Crystal record: PdCuIn2 (P4/mmm)

This crystal was built from PdNiIn2 (P4/mmm) by replacing Ni by Cu.

Method
r2SCAN: meta-GGA DFT (our DFT code), gave the structure
PBEsol: plane-wave DFT (our DFT code), relaxed for itself

Computing times, on virtual CPUs of a shared AMD EPYC server
Method | k-points | One run
r2SCAN (our DFT code) | 13×13×6 | 41 s on 1 CPU
PBEsol (our DFT code) | 13×13×6 | 19 s on 1 CPU
MS2 (GPAW) | 13×13×6 | not given
MGGAC (VASP) | 13×13×6 | not given
HSE06 (our DFT code) | 11×11×5 | 53 s on 4 CPUs
HISS (our DFT code) | 11×11×5 | 54 s on 4 CPUs
One run is the wall time to compute the 4-atom cell from scratch, at fixed geometry with those k-points, plus any analysis of its bands, orbitals and charges, which differs between methods.

The plasma energy is the unscreened one, from the bands' slopes on the Fermi surface, which was sampled on a fine grid of its own, and not on the k-mesh. It is not the plasmon's energy, which is shifted by transitions between bands. Among metals that have been measured, Drude fits to optical data mostly come within 10% of such values for simple and noble metals. They are up to about 40% lower for transition metals and their compounds, and lower still for strongly correlated ones. The mean over directions is a root mean square. The product ρλ of resistivity and mean free path follows from the Fermi surface alone, which was sampled on a fine grid of its own, and not on the k-mesh. It assumes one mean free path λ for all electrons, and gives neither ρ nor λ by itself. The smaller it is, the less resistivity a thin film's or wire's surfaces add. As a guide to real films it is rough: among metals that have been measured, fits to resistivity against thickness match it for some, and are larger for most, at times tenfold. The mean over directions is a harmonic one.

Structure
data_PdCuIn2
_symmetry_space_group_name_H-M 'P4/mmm'
_symmetry_Int_Tables_number 123
_cell_length_a 3.308
_cell_length_b 3.308
_cell_length_c 6.244
_cell_angle_alpha 90
_cell_angle_beta 90
_cell_angle_gamma 90
loop_
_atom_site_label
_atom_site_fract_x
_atom_site_fract_y
_atom_site_fract_z
Cu1 0 0 0
Pd1 0 0 0.5
In1 0.5 0.5 0.2461

Properties
Method | Formation energy (eV/atom) | Volume per atom (Å³) | Drude plasma energy (mean over directions), in eV | Resistivity times mean free path, ρλ (mean over directions), in 10⁻¹⁶ Ω m²
r2SCAN | −0.244 | 17.08 | 7.10 | 11.4
PBEsol | −0.221 | 16.79 | 6.93 | 11.4

It has no band gap in r2SCAN. It has none in HSE06 or HISS either.

Stability
At 0 K, PBEsol finds an imaginary vibration in a supercell of 128 atoms, which may only come from too few k-points.